MgZnAl (Imma)

The starting structure is a calculated one from the Alexandria database (agm005600520).

Method
We optimised the atoms and lattice with plane-wave r2SCAN in our DFT code, keeping the symmetry. For comparison we relaxed it with the hybrid HSE06 (our DFT code).

Computing times, on virtual CPUs of a shared Intel Xeon server
Method | k-points | One run
r2SCAN (our DFT code) | 10×10×10 | 1.7 min on 1 CPU
r2SCAN-L (VASP) | 10×10×10 | not given
r2SCAN+SOC (our DFT code) | 10×10×10 | 96 s on 2 CPUs
HISS (our DFT code) | 8×8×8 | 55 s on 6 CPUs
HSE06 (our DFT code) | 8×8×8 | 51 s on 6 CPUs
One run is the wall time to compute the 6-atom cell from scratch, at fixed geometry with those k-points, plus any analysis of its bands, orbitals and charges, which differs between methods.

The plasma energy is the unscreened one, from the bands' slopes on the Fermi surface, which was sampled on a fine grid of its own, and not on the k-mesh. It is not the plasmon's energy, which is shifted by transitions between bands. Among metals that have been measured, Drude fits to optical data mostly come within 10% of such values for simple and noble metals. They are up to about 40% lower for transition metals and their compounds, and lower still for strongly correlated ones. The mean over directions is a root mean square. The resistivity is only the part that phonons cause in a perfect, ordered crystal, by the Boltzmann equation with harmonic phonons and no thermal expansion. In tests, half of 74 compounds measured 1.1 to 2 times r2SCAN's value, or 1.2 to 2.1 times PBEsol's, in part from their defects. A quarter measured more, carbides often several times as much, and a few about a third less than was computed. The mean over directions is the inverse of the mean conductivity, and is near a polycrystal's value. HSE06 tends to make a metal's bands too wide and its moments too large, so a GGA is often nearer to measurement.

Properties
Property | r2SCAN | HSE06
Formation energy (eV/atom) | −0.056 | −0.036
Volume per atom (Å³) | 17.27 | 17.86
Resistivity from phonons at 300 K (mean over directions), in μΩ cm | 9.08 | n/a
Drude plasma energy (mean over directions), in eV | 7.64 | n/a

It has no band gap in r2SCAN. It has none in HISS or HSE06 either.

Stability
At 0 K, r2SCAN finds no imaginary vibration in a supercell of 48 atoms.

Structure
The crystal is orthorhombic (Imma). Its primitive cell in POSCAR format:
MgZnAl
1.0
-2.6043 2.7181 3.6604
2.6043 -2.7181 3.6604
2.6043 2.7181 -3.6604
Mg Al Zn
2 2 2
Direct
0.3731 0.6231 0.75
0.6269 0.3769 0.25
0.5 0 0.5
0 0 0
0 0.5 0
0 0 0.5